Relaxed structures from a DFT study of interstitial O in GeSi (F-43m)

They can include metastable forms and reference structures, such as a clean host or a free molecule. Learned potentials proposed many of the starting structures, and made any amorphous part.

A periodic cell (Ge27OSi27, charge -2), relaxed in r2SCAN:
55
Lattice="-8.3202 0 8.3202 0 8.3202 8.3202 -8.3202 8.3202 0" pbc="T T T"
Ge -0.058 0.074 0.057
Si -4.147 4.145 4.149
Si -6.925 6.921 4.143
Si -9.686 9.724 4.105
Ge -10.93 5.538 5.537
Ge -5.532 5.534 5.534
Ge -8.328 8.309 5.52
Ge -5.541 10.876 5.547
Ge -11.078 11.062 5.536
Ge -8.306 13.868 5.574
Si -6.917 4.147 6.922
Si -9.651 6.928 6.938
Si -4.141 6.92 6.927
Si -6.939 9.623 6.943
Si -12.478 9.678 6.911
Si -9.692 12.468 6.915
Ge -8.319 5.505 8.326
Ge -11.085 8.289 8.308
Ge -5.517 8.305 8.333
Ge -13.856 11.054 8.305
Ge -8.305 11.069 8.309
Ge -11.05 13.857 8.311
Ge -5.573 13.872 8.311
Si -12.448 12.456 9.646
Si -9.697 4.069 9.697
Si -12.475 6.895 9.691
Si -6.932 6.925 9.66
Si -9.699 9.689 9.706
Si -4.099 9.722 9.686
Si -6.912 12.47 9.696
Si -15.274 9.766 9.761
Si -9.748 15.296 9.75
Ge -5.527 5.534 10.938
Ge -11.067 5.509 11.069
Ge -13.862 8.292 11.051
Ge -8.302 8.287 11.091
Ge -11.091 11.08 11.097
Ge -5.532 11.061 11.078
Ge -8.309 13.858 11.052
Ge -16.515 11.236 11.241
Ge -11.191 16.587 11.195
Si -9.686 6.892 12.478
Si -12.452 9.623 12.456
Si -6.905 9.678 12.482
Si -9.641 12.458 12.455
Si -12.608 15.034 12.614
Si -14.92 12.685 12.713
O -13.661 13.624 13.662
Ge -11.049 8.289 13.864
Ge -8.3 11.055 13.86
Ge -13.886 16.602 13.89
Si -12.718 12.695 14.919
Si -9.761 9.767 15.274
Si -15.325 15.314 15.327
Ge -11.243 11.24 16.51

A periodic cell (Ge27OSi27), relaxed in r2SCAN:
55
Lattice="-8.3202 0 8.3202 0 8.3202 8.3202 -8.3202 8.3202 0" pbc="T T T"
Ge -2.871 2.864 0.036
Ge -0.274 0.293 0.271
Ge -2.708 0.025 2.712
Ge -8.317 5.511 2.806
Ge -2.816 5.572 2.814
Ge -5.591 8.322 2.804
Ge -0.034 2.871 2.877
Si -4.186 4.158 4.189
Si -6.957 6.927 4.191
Si -9.719 9.727 4.192
Ge -5.578 5.528 5.577
Ge -8.339 8.319 5.568
Ge -2.807 8.322 5.586
Ge -11.127 11.081 5.581
Ge -5.566 11.099 5.565
Ge -8.343 13.868 5.577
Si -9.723 6.928 6.946
Si -12.517 9.663 6.932
Si -9.718 12.466 6.95
Si -6.963 4.144 6.964
Si -4.19 6.927 6.956
Si -6.949 9.711 6.952
Ge -8.341 5.543 8.342
Ge -2.806 5.513 8.317
Ge -11.116 8.305 8.332
Ge -5.566 8.318 8.34
Ge -13.922 11.034 8.329
Ge -8.341 11.077 8.344
Ge -5.571 13.861 8.339
Si -9.746 4.199 9.747
Si -12.521 6.946 9.723
Si -6.945 6.928 9.725
Si -9.727 9.688 9.727
Si -4.189 9.723 9.722
Si -12.51 12.432 9.692
Si -6.944 12.465 9.72
Si -9.705 15.185 9.707
Si -15.308 9.809 9.86
Ge -8.332 8.306 11.116
Ge -11.11 11.078 11.109
Ge -5.576 11.079 11.13
Ge -13.858 13.848 11.081
Si -12.355 15.225 12.358
Si -9.725 6.947 12.518
Si -12.504 9.708 12.501
Si -6.93 9.663 12.517
Si -9.694 12.433 12.509
Si -15.254 12.531 12.526
Ge -13.708 16.573 13.707
Ge -8.329 11.037 13.919
Ge -11.081 13.846 13.862
Si -15.042 15.161 15.046
Si -9.858 9.808 15.3
Si -12.52 12.522 15.256
O -15.634 16.546 15.655

A periodic cell (Ge27OSi27), relaxed in r2SCAN:
55
Lattice="-8.3202 0 8.3202 0 8.3202 8.3202 -8.3202 8.3202 0" pbc="T T T"
Ge -5.552 5.675 0.129
Ge -0.016 2.764 2.759
Ge -8.331 5.539 2.801
Si -9.707 9.694 4.149
Si -4.148 4.151 4.152
Si -6.92 6.931 4.168
Ge -5.543 5.519 5.541
Ge -2.698 8.212 5.522
Ge -8.332 8.293 5.534
Ge -11.081 11.08 5.538
Ge -5.782 11.377 5.816
Si -6.935 4.13 6.916
Si -9.719 6.894 6.903
Si -4.127 6.893 6.911
Si -6.924 9.648 6.936
Si -12.465 9.695 6.924
Si -9.689 12.471 6.921
Ge -8.316 5.521 8.298
Ge -11.062 8.309 8.3
Ge -5.502 8.278 8.306
Ge -0.02 8.333 8.324
Ge -13.858 11.074 8.306
Ge -8.241 11.108 8.277
Ge -2.81 11.086 8.297
Ge -11.078 13.836 8.323
Si -9.572 9.672 9.6
Si -9.72 4.147 9.677
Si -6.885 6.877 9.684
Si -15.248 9.71 9.706
Si -4.158 9.695 9.703
Si -12.447 12.429 9.701
Si -6.922 12.506 9.736
Si -9.703 15.242 9.708
Si -12.448 7.016 9.775
Ge -10.932 11.031 10.937
Ge -11.08 5.534 11.085
Ge -8.262 8.275 11.059
Ge -13.863 8.367 11.143
Ge -5.539 11.08 11.09
Ge -13.835 13.81 11.098
Ge -11.098 16.617 11.091
Si -12.189 9.583 12.312
Si -9.647 6.893 12.452
Si -6.923 9.689 12.468
Si -9.727 12.442 12.47
Si -15.319 12.516 12.461
Si -12.481 15.234 12.48
O -12.592 10.844 13.248
Ge -8.327 11.062 13.848
Ge -8.317 5.563 13.877
Ge -11.132 13.815 13.866
Ge -13.859 16.625 13.864
Si -9.732 9.694 15.229
Si -15.256 15.279 15.273
Si -12.532 12.62 15.408

A periodic cell (Ge27OSi27), relaxed in r2SCAN:
55
Lattice="-8.3202 0 8.3202 0 8.3202 8.3202 -8.3202 8.3202 0" pbc="T T T"
Ge -2.789 5.518 2.775
Ge -8.344 5.56 2.837
Ge -11.072 8.289 2.824
Si -6.816 6.971 4.055
Si -9.699 9.816 4.073
Si -4.181 4.155 4.176
Ge -8.038 8.613 5.254
Ge -2.78 8.294 5.547
Ge -5.598 11.023 5.526
Ge -11.087 11.094 5.546
Ge -8.328 13.845 5.548
Ge -5.564 5.558 5.551
O -9.174 7.294 5.75
Si -6.953 4.159 6.925
Si -4.16 6.919 6.944
Si -12.47 9.686 6.915
Si -9.709 12.473 6.945
Si -9.927 6.651 7.015
Si -6.922 9.71 7.003
Ge -5.534 2.772 8.283
Ge -8.345 5.495 8.344
Ge -11.099 8.273 8.297
Ge -5.547 8.279 8.348
Ge -2.798 11.035 8.341
Ge -5.593 13.815 8.338
Ge -11.089 13.857 8.335
Ge -8.324 16.617 8.324
Ge -8.344 11.085 8.351
Si -9.734 4.143 9.695
Si -12.462 6.892 9.658
Si -6.958 6.898 9.712
Si -15.239 9.711 9.667
Si -9.722 9.666 9.701
Si -12.479 12.464 9.705
Si -9.703 15.246 9.728
Si -4.165 9.665 9.756
Si -6.974 12.473 9.762
Ge -8.309 2.812 11.017
Ge -13.787 8.315 10.99
Ge -8.33 8.292 11.098
Ge -11.087 11.07 11.087
Ge -5.562 11.069 11.117
Ge -13.864 13.846 11.094
Si -9.718 6.909 12.479
Si -12.475 9.684 12.468
Si -6.948 9.681 12.494
Si -15.264 12.47 12.473
Si -9.743 12.461 12.513
Si -12.482 15.21 12.514
Ge -8.336 11.07 13.875
Ge -11.271 13.672 13.902
Ge -13.873 16.608 13.873
Si -9.718 9.682 15.26
Si -12.602 12.342 15.292
Si -15.262 15.23 15.259

A periodic cell (Ge64OSi64), relaxed in r2SCAN:
129
Lattice="-11.0936 0 11.0936 0 11.0936 11.0936 -11.0936 11.0936 0" pbc="T T T"
Ge -2.858 2.879 0.029
Ge -0.275 0.319 0.276
Ge -2.765 0.024 2.767
Ge -5.556 2.795 2.78
Ge -8.318 5.553 2.775
Ge -11.072 8.316 2.773
Ge -8.338 11.106 2.77
Ge -0.029 2.882 2.861
Si -4.166 4.18 4.167
Si -6.935 6.946 4.159
Si -9.706 9.716 4.165
Si -12.486 12.504 4.176
Ge -5.476 0.017 5.477
Ge -11.084 5.54 5.55
Ge -13.847 8.326 5.527
Ge -11.091 11.109 5.546
Ge -8.324 2.77 5.561
Ge -2.78 2.796 5.558
Ge -5.554 5.563 5.555
Ge -8.32 8.329 5.551
Si -6.937 4.165 6.938
Si -9.705 6.937 6.935
Si -4.159 6.947 6.936
Si -12.474 9.714 6.925
Si -6.932 9.719 6.932
Si -15.254 12.491 6.932
Si -9.7 12.497 6.926
Si -12.473 15.275 6.93
Ge -11.081 2.74 8.346
Ge -5.56 2.771 8.326
Ge -13.842 5.543 8.307
Ge -8.326 5.548 8.326
Ge -2.775 5.555 8.32
Ge -16.601 8.31 8.292
Ge -11.089 8.331 8.317
Ge -5.55 8.329 8.321
Ge -13.861 11.102 8.309
Ge -8.315 11.111 8.316
Ge -2.771 11.106 8.337
Ge -11.089 13.881 8.312
Si -9.713 4.158 9.713
Si -12.476 6.942 9.702
Si -6.934 6.937 9.706
Si -15.246 9.712 9.693
Si -9.699 9.718 9.7
Si -4.165 9.716 9.707
Si -18.042 12.443 9.681
Si -12.473 12.488 9.696
Si -6.926 12.497 9.7
Si -15.254 15.252 9.697
Si -9.696 15.262 9.697
Si -12.464 18.026 9.696
Ge -8.346 2.74 11.082
Ge -5.549 5.54 11.085
Ge -16.644 5.58 11.09
Ge -11.094 5.559 11.095
Ge -13.863 8.333 11.087
Ge -8.316 8.331 11.09
Ge -2.773 8.316 11.073
Ge -16.638 11.094 11.08
Ge -11.085 11.105 11.086
Ge -5.546 11.11 11.092
Ge -13.863 13.87 11.084
Ge -8.312 13.881 11.09
Ge -11.087 16.64 11.088
Si -12.5 4.212 12.501
Si -9.702 6.942 12.477
Si -15.264 6.967 12.481
Si -18.041 9.721 12.462
Si -12.472 9.717 12.472
Si -6.924 9.715 12.475
Si -15.249 12.479 12.468
Si -9.696 12.488 12.473
Si -4.174 12.503 12.486
Si -18.032 15.229 12.453
Si -12.472 15.25 12.472
Si -6.928 15.274 12.472
Si -15.246 18.019 12.464
Si -9.695 18.025 12.466
Si -12.509 20.77 12.508
Si -20.835 12.605 12.614
Ge -8.308 5.543 13.843
Ge -5.527 8.326 13.848
Ge -13.885 5.592 13.885
Ge -11.087 8.333 13.863
Ge -16.654 8.35 13.87
Ge -13.86 11.101 13.86
Ge -8.309 11.103 13.862
Ge -16.636 13.866 13.854
Ge -11.083 13.87 13.864
Ge -13.856 16.64 13.857
Si -9.693 9.712 15.246
Si -18.027 12.486 15.243
Si -12.468 12.48 15.249
Si -15.24 15.248 15.241
Si -18.005 18.016 15.22
Si -12.463 18.019 15.247
Si -15.216 20.806 15.216
Si -12.481 6.967 15.264
Si -15.252 9.726 15.253
Si -6.93 12.491 15.254
Si -20.79 15.315 15.287
Si -9.696 15.252 15.255
Ge -11.091 5.582 16.647
Ge -8.293 8.31 16.602
Ge -16.64 11.11 16.64
Ge -11.079 11.095 16.638
Ge -19.41 13.882 16.629
Ge -13.854 13.866 16.636
Ge -16.623 16.64 16.623
Ge -13.869 8.35 16.654
Si -17.896 20.766 17.897
Si -12.462 9.722 18.041
Si -9.68 12.443 18.041
Si -15.244 12.487 18.026
Si -12.453 15.229 18.032
Si -18.013 15.256 18.012
Si -20.776 18.027 18.004
Si -15.22 18.016 18.005
Ge -19.248 22.122 19.248
Ge -16.629 13.882 19.409
Ge -19.399 16.641 19.399
Ge -22.169 19.385 19.384
Si -20.569 20.677 20.572
Si -12.612 12.602 20.833
Si -15.284 15.313 20.79
Si -18.002 18.025 20.777
O -21.229 21.987 21.249
Ge -19.382 19.381 22.168

A periodic cell (Ge27OSi27), relaxed in r2SCAN:
55
Lattice="-8.3202 0 8.3202 0 8.3202 8.3202 -8.3202 8.3202 0" pbc="T T T"
Ge -8.309 5.565 2.781
Ge -8.339 11.061 2.778
Ge -5.596 2.783 2.873
Si -4.132 4.179 4.186
Si -6.914 6.953 4.169
Si -9.716 9.688 4.184
Ge -8.039 3.05 5.351
Ge -11.078 5.484 5.594
Ge -5.42 5.668 5.555
Ge -13.866 8.27 5.604
Ge -8.319 8.303 5.567
Ge -11.096 11.076 5.569
Ge -5.558 11.072 5.566
Ge -8.326 13.837 5.562
O -8.989 2.55 6.823
Si -6.769 4.299 6.913
Si -9.699 6.911 6.949
Si -4.095 7.007 6.982
Si -12.477 9.69 6.955
Si -6.938 9.693 6.961
Si -9.712 12.468 6.958
Ge -5.561 2.759 8.307
Ge -8.317 5.494 8.304
Ge -11.089 8.291 8.335
Ge -8.322 11.079 8.345
Ge -11.098 13.849 8.348
Ge -5.545 13.836 8.341
Ge -5.567 8.304 8.365
Ge -8.356 16.543 8.386
Ge -2.94 11.021 8.494
Si -9.721 4.111 9.692
Si -12.48 6.917 9.721
Si -6.956 6.89 9.716
Si -15.287 9.691 9.688
Si -9.707 9.69 9.721
Si -12.5 12.462 9.714
Si -6.94 12.471 9.736
Si -9.731 15.218 9.771
Si -4.275 9.668 9.862
Ge -11.068 5.529 11.09
Ge -13.871 8.329 11.078
Ge -8.328 8.289 11.102
Ge -11.095 11.079 11.096
Ge -13.88 13.837 11.116
Ge -11.122 16.596 11.162
Si -9.707 12.513 12.431
Si -9.703 6.922 12.502
Si -6.929 9.64 12.518
Si -12.488 9.706 12.489
Si -15.27 12.448 12.491
Si -12.489 15.191 12.542
Ge -11.061 8.353 13.868
Si -12.483 12.427 15.296
Si -15.276 15.215 15.292
Si -9.906 9.577 15.533

A periodic cell (Ge64OSi64), relaxed in r2SCAN:
129
Lattice="-11.0936 0 11.0936 0 11.0936 11.0936 -11.0936 11.0936 0" pbc="T T T"
Ge -8.312 8.32 0.022
Ge -11.115 11.071 0.044
Ge -2.83 2.788 0.07
Ge -8.294 5.615 2.723
Ge -5.543 2.797 2.785
Ge -11.1 8.31 2.805
Ge -13.88 11.09 2.803
Ge -8.321 11.098 2.782
Ge -11.094 13.868 2.785
Si -6.907 6.973 4.149
Si -4.13 4.189 4.154
Si -9.706 9.713 4.17
Si -12.481 12.485 4.172
Ge -8.032 3.086 5.278
Ge -5.426 5.669 5.526
Ge -8.31 8.327 5.548
Ge -2.767 2.785 5.551
Ge -11.071 5.517 5.568
Ge -0.001 5.555 5.556
Ge -13.86 8.313 5.565
Ge -16.641 11.086 5.577
Ge -11.089 11.099 5.557
Ge -5.545 11.1 5.556
Ge -8.32 13.872 5.56
O -9.036 2.496 6.661
Si -6.782 4.302 6.886
Si -9.693 6.935 6.931
Si -12.472 9.712 6.943
Si -6.932 9.716 6.942
Si -15.245 12.491 6.936
Si -9.707 12.49 6.945
Si -12.48 15.267 6.943
Si -4.096 7.009 6.955
Ge -5.56 2.78 8.294
Ge -13.847 5.542 8.323
Ge -8.319 5.511 8.286
Ge -16.632 8.325 8.332
Ge -11.082 8.317 8.322
Ge -5.561 8.318 8.335
Ge -13.857 11.103 8.325
Ge -8.317 11.1 8.329
Ge -2.798 11.079 8.347
Ge -11.091 13.879 8.329
Ge -5.545 13.871 8.334
Ge -13.869 16.643 8.334
Ge -8.319 16.648 8.332
Ge -11.105 19.408 8.34
Si -9.719 4.123 9.684
Si -12.466 6.937 9.712
Si -6.953 6.91 9.696
Si -15.247 9.724 9.711
Si -9.701 9.711 9.711
Si -4.181 9.697 9.729
Si -18.051 12.483 9.688
Si -12.476 12.496 9.714
Si -6.93 12.486 9.718
Si -15.271 15.253 9.704
Si -9.706 15.266 9.718
Si -12.491 18.029 9.726
Ge -8.334 2.762 11.095
Ge -11.071 5.537 11.081
Ge -5.561 5.54 11.099
Ge -16.624 5.564 11.092
Ge -13.852 8.334 11.093
Ge -8.32 8.308 11.091
Ge -16.641 11.119 11.08
Ge -11.085 11.103 11.095
Ge -5.557 11.092 11.114
Ge -13.872 13.879 11.095
Ge -8.311 13.879 11.098
Ge -11.094 16.646 11.106
Ge -13.88 19.407 11.115
Si -12.464 4.171 12.483
Si -9.703 6.93 12.485
Si -15.239 6.955 12.48
Si -18.019 9.734 12.477
Si -12.47 9.723 12.486
Si -6.939 9.694 12.487
Si -20.809 12.478 12.492
Si -15.257 12.496 12.484
Si -9.698 12.492 12.48
Si -4.187 12.482 12.521
Si -18.039 15.247 12.484
Si -12.486 15.263 12.487
Si -6.92 15.275 12.472
Si -15.265 18.018 12.495
Si -9.713 18.059 12.475
Si -12.498 20.786 12.521
Ge -13.843 5.566 13.859
Ge -11.082 8.328 13.867
Ge -16.62 8.354 13.857
Ge -13.854 11.116 13.867
Ge -8.328 11.085 13.865
Ge -16.647 13.87 13.879
Ge -11.086 13.874 13.862
Ge -19.417 16.634 13.879
Ge -13.869 16.637 13.886
Ge -16.646 19.408 13.885
Si -6.894 12.451 15.223
Si -9.697 15.344 15.153
Si -12.468 6.954 15.26
Si -15.238 9.735 15.257
Si -9.704 9.71 15.268
Si -18.031 12.486 15.266
Si -12.47 12.497 15.266
Si -20.805 15.257 15.268
Si -15.257 15.253 15.27
Si -18.031 18.022 15.269
Si -12.474 18.006 15.287
Si -15.259 20.792 15.28
Ge -13.83 8.366 16.645
Ge -11.096 11.092 16.646
Ge -13.869 13.864 16.658
Ge -16.638 16.641 16.66
Ge -19.416 19.409 16.655
Si -12.469 9.73 18.049
Si -15.256 12.481 18.045
Si -18.028 15.259 18.042
Si -20.806 18.033 18.044
Si -15.247 18.027 18.046
Si -12.465 15.22 18.054
Si -18.04 20.795 18.05
Si -9.907 12.335 18.288
Ge -19.441 22.105 19.484
Ge -11.245 13.803 19.566
Si -15.249 15.265 20.805
Si -18.024 18.039 20.808
Si -12.593 12.446 20.926
Si -20.822 20.763 20.859

A periodic cell (Ge27OSi27), relaxed in r2SCAN:
55
Lattice="-8.3202 0 8.3202 0 8.3202 8.3202 -8.3202 8.3202 0" pbc="T T T"
Si -4.144 4.181 4.116
Si -6.948 6.943 4.136
Si -9.723 9.716 4.138
Ge -8.041 3.051 5.222
Ge -2.784 2.784 5.522
Ge -5.578 5.519 5.505
Ge -0.027 5.568 5.54
Ge -8.331 8.329 5.523
Ge -2.925 8.209 5.568
Si -4.259 6.852 6.938
Si -9.721 6.962 6.915
Si -12.492 9.727 6.911
Si -6.947 9.718 6.915
Si -9.726 12.492 6.92
Si -6.924 4.201 6.952
Ge -5.57 2.759 8.312
Ge -2.811 5.518 8.321
Ge -8.336 5.58 8.31
Ge -11.105 8.343 8.304
Ge -5.581 8.31 8.304
Ge -8.329 11.106 8.299
Ge -8.37 16.57 8.404
Si -4.096 9.702 9.595
Si -9.707 4.178 9.681
Si -12.487 6.953 9.685
Si -6.969 6.967 9.722
Si -15.291 9.703 9.698
Si -9.714 9.73 9.693
Si -12.513 12.468 9.719
Si -6.921 12.508 9.651
Si -9.746 15.206 9.734
Ge -5.423 11.125 10.933
Ge -8.337 2.784 11.08
Ge -11.075 5.58 11.07
Ge -5.573 5.561 11.088
Ge -13.878 8.329 11.075
Ge -2.793 8.32 11.078
Ge -8.335 8.374 11.113
Ge -11.106 11.082 11.099
Ge -8.318 13.872 11.054
Si -6.788 9.785 12.303
Si -9.745 12.558 12.414
Si -9.731 6.977 12.493
Si -12.5 9.701 12.491
Si -15.281 12.503 12.473
Si -12.52 15.291 12.473
Ge -5.589 8.374 13.845
Ge -13.887 11.104 13.848
Ge -11.113 13.905 13.845
O -8.835 9.868 14.16
Si -12.49 12.504 15.215
Si -15.297 15.303 15.238
Si -9.868 9.454 15.348
Ge -11.054 11.118 16.558
Ge -13.874 13.909 16.585

A periodic cell (Ge64OSi64), relaxed in r2SCAN:
129
Lattice="-11.0936 0 11.0936 0 11.0936 11.0936 -11.0936 11.0936 0" pbc="T T T"
Ge -2.811 5.485 2.759
Ge -5.545 8.306 2.766
Ge -11.093 13.857 2.77
Si -4.172 4.131 4.158
Si -6.93 6.926 4.155
Si -9.703 9.701 4.151
Si -12.479 12.471 4.155
Ge -8.323 2.783 5.548
Ge -5.549 5.531 5.541
Ge -11.085 5.552 5.538
Ge -13.861 8.324 5.539
Ge -8.315 8.315 5.54
Ge -11.09 11.083 5.54
Ge -13.88 13.836 5.547
Ge -8.32 13.858 5.54
Ge -2.793 8.296 5.553
Ge -11.114 16.596 5.565
Si -6.934 4.161 6.941
Si -9.701 6.937 6.931
Si -4.174 6.918 6.941
Si -12.476 9.705 6.933
Si -6.926 9.704 6.924
Si -15.267 12.459 6.941
Si -9.705 12.472 6.928
Si -12.497 15.215 6.947
Ge -11.076 2.777 8.307
Ge -13.853 5.551 8.306
Ge -8.314 5.555 8.325
Ge -11.083 8.323 8.32
Ge -5.555 8.307 8.32
Ge -13.867 11.08 8.326
Ge -8.31 11.089 8.309
Ge -11.098 13.835 8.329
Ge -16.647 13.855 8.325
Ge -13.875 16.621 8.324
Ge -8.311 16.597 8.334
Ge -11.102 19.393 8.328
Si -4.084 9.692 9.623
Si -9.701 4.166 9.705
Si -12.469 6.935 9.704
Si -6.949 6.949 9.729
Si -15.254 9.692 9.709
Si -9.695 9.712 9.706
Si -18.033 12.474 9.713
Si -12.482 12.457 9.728
Si -6.908 12.492 9.665
Si -15.264 15.247 9.715
Si -9.708 15.242 9.695
Si -12.49 18.013 9.711
Ge -5.416 11.121 10.959
Ge -8.297 13.89 11.046
Ge -13.839 2.78 11.068
Ge -8.322 2.774 11.097
Ge -5.556 5.549 11.099
Ge -11.07 5.563 11.097
Ge -13.856 8.313 11.095
Ge -8.319 8.355 11.125
Ge -16.64 11.082 11.091
Ge -11.083 11.07 11.113
Ge -13.873 13.856 11.098
Ge -11.09 16.628 11.087
Ge -13.869 19.403 11.091
Ge -8.317 19.401 11.085
Si -6.774 9.763 12.323
Si -9.716 12.556 12.414
Si -12.462 4.16 12.466
Si -15.249 6.924 12.474
Si -9.719 6.961 12.515
Si -18.026 9.696 12.474
Si -12.48 9.685 12.507
Si -20.801 12.475 12.475
Si -15.261 12.474 12.483
Si -4.124 12.489 12.452
Si -18.037 15.261 12.486
Si -12.487 15.257 12.474
Si -6.923 15.257 12.466
Si -15.274 18.041 12.487
Si -9.706 18.021 12.471
Si -12.476 20.796 12.467
Ge -8.022 11.354 13.559
Ge -5.525 13.867 13.843
Ge -8.331 5.553 13.875
Ge -11.236 8.192 13.917
Ge -5.569 8.352 13.861
Ge -19.411 11.085 13.858
Ge -13.872 11.084 13.866
Ge -2.766 11.088 13.854
Ge -16.646 13.867 13.864
Ge -11.093 13.879 13.863
Ge -13.87 16.649 13.856
Ge -8.312 16.636 13.855
Ge -11.091 19.408 13.857
O -8.851 9.891 14.22
Si -15.254 9.693 15.249
Si -18.027 12.475 15.248
Si -12.473 12.476 15.236
Si -15.253 15.261 15.242
Si -9.7 15.261 15.245
Si -12.478 18.03 15.246
Si -15.249 20.803 15.243
Si -12.576 6.827 15.282
Si -6.885 12.528 15.277
Si -20.806 15.246 15.253
Si -18.059 18.056 15.257
Si -9.874 9.441 15.395
Ge -16.633 11.087 16.629
Ge -11.075 11.095 16.617
Ge -13.854 13.873 16.618
Ge -16.642 16.66 16.612
Ge -16.647 22.161 16.64
Ge -19.453 19.32 16.753
Si -12.449 9.687 17.988
Si -15.235 12.481 18
Si -9.695 12.473 18.02
Si -18.016 15.258 17.999
Si -12.469 15.255 18.014
Si -15.249 18.029 18.014
Si -18.046 20.782 18.032
Si -20.825 17.947 18.091
Ge -13.815 11.088 19.354
Ge -16.619 13.877 19.379
Ge -16.638 19.405 19.406
Ge -19.414 22.177 19.417
Si -12.461 12.478 20.776
Si -15.239 15.258 20.781
Si -18.025 18.017 20.79
Si -20.802 20.787 20.795
Ge -11.089 11.086 22.175
Ge -16.629 16.636 22.172

A periodic cell (Ge64OSi64), relaxed in r2SCAN:
129
Lattice="-11.0936 0 11.0936 0 11.0936 11.0936 -11.0936 11.0936 0" pbc="T T T"
Ge -5.557 2.777 2.781
Ge -2.783 5.547 2.764
Ge -8.332 5.579 2.812
Ge -11.067 8.308 2.804
Ge -13.87 11.088 2.783
Si -6.799 6.98 4.036
Si -9.687 9.835 4.054
Si -4.173 4.173 4.162
Si -12.48 12.484 4.158
Ge -8.036 8.609 5.239
Ge -2.77 2.787 5.537
Ge -5.555 5.574 5.543
Ge -11.08 11.103 5.542
O -9.172 7.311 5.769
Si -6.953 4.178 6.924
Si -4.152 6.937 6.93
Si -12.469 9.697 6.915
Si -15.25 12.489 6.915
Si -9.706 12.493 6.931
Si -12.48 15.261 6.933
Si -9.924 6.684 7.045
Si -6.897 9.748 6.973
Ge -5.543 2.789 8.293
Ge -11.112 8.302 8.327
Ge -5.545 8.299 8.328
Ge -0.005 8.315 8.318
Ge -13.853 11.1 8.292
Ge -8.339 11.1 8.33
Ge -2.794 11.074 8.321
Ge -5.564 13.846 8.315
Ge -11.09 13.876 8.322
Ge -13.86 16.647 8.324
Ge -8.325 16.636 8.317
Ge -8.343 5.501 8.366
Si -9.732 4.13 9.723
Si -12.488 6.912 9.695
Si -6.951 6.925 9.709
Si -15.238 9.712 9.677
Si -9.713 9.69 9.703
Si -4.17 9.695 9.723
Si -18.025 12.495 9.678
Si -12.477 12.482 9.697
Si -6.946 12.479 9.72
Si -15.252 15.256 9.697
Si -9.706 15.259 9.715
Si -12.479 18.032 9.718
Ge -8.324 2.774 11.068
Ge -11.108 5.532 11.098
Ge -5.546 5.544 11.084
Ge -19.409 8.323 11.084
Ge -13.848 8.315 11.051
Ge -8.323 8.316 11.097
Ge -16.625 11.109 11.051
Ge -11.091 11.091 11.082
Ge -5.556 11.088 11.104
Ge -13.859 13.872 11.083
Ge -8.324 13.872 11.108
Ge -2.789 13.851 11.098
Ge -11.09 16.645 11.103
Ge -5.566 16.63 11.1
Ge -13.866 19.411 11.111
Ge -11.102 22.166 11.103
Si -15.212 6.929 12.415
Si -18.008 9.731 12.435
Si -20.806 12.51 12.431
Si -12.495 4.15 12.483
Si -9.714 6.927 12.471
Si -12.478 9.7 12.457
Si -6.94 9.702 12.488
Si -15.248 12.485 12.463
Si -9.713 12.478 12.479
Si -4.171 12.476 12.493
Si -18.035 15.252 12.461
Si -12.477 15.255 12.483
Si -6.957 15.268 12.51
Si -15.256 18.017 12.483
Si -9.697 18.037 12.482
Si -12.474 20.785 12.512
Ge -16.543 8.349 13.757
Ge -13.85 11.099 13.844
Ge -19.391 11.173 13.776
Ge -16.632 13.878 13.847
Ge -11.093 2.768 13.855
Ge -8.324 5.54 13.855
Ge -11.099 8.314 13.855
Ge -8.328 11.091 13.869
Ge -11.083 13.873 13.869
Ge -13.856 16.644 13.872
Ge -16.642 19.405 13.867
Si -12.484 6.932 15.242
Si -15.234 9.718 15.232
Si -9.715 9.701 15.248
Si -18.019 12.498 15.234
Si -12.479 12.48 15.245
Si -20.804 15.253 15.242
Si -15.254 15.254 15.248
Si -18.033 18.02 15.248
Si -6.942 12.481 15.257
Si -9.73 15.265 15.288
Si -12.471 18.008 15.287
Si -15.259 20.795 15.257
Ge -11.096 5.544 16.631
Ge -13.867 8.32 16.629
Ge -8.326 8.312 16.634
Ge -16.639 11.094 16.62
Ge -11.102 11.084 16.636
Ge -5.553 11.09 16.638
Ge -13.927 13.803 16.627
Ge -19.415 13.867 16.629
Ge -8.332 13.865 16.643
Ge -16.647 16.631 16.636
Ge -13.872 19.403 16.641
Ge -11.261 16.474 16.689
Si -12.489 9.703 18.025
Si -15.282 12.449 18.021
Si -9.718 12.473 18.024
Si -18.033 15.248 18.024
Si -20.806 18.024 18.023
Si -15.262 18.018 18.024
Si -18.033 20.796 18.022
Si -12.604 15.131 18.065
Ge -8.325 11.09 19.407
Ge -11.116 13.828 19.428
Ge -13.906 16.614 19.426
Ge -16.642 19.409 19.407
Si -12.5 12.45 20.813
Si -15.286 15.234 20.812
Si -18.029 18.025 20.794
Si -20.805 20.799 20.796
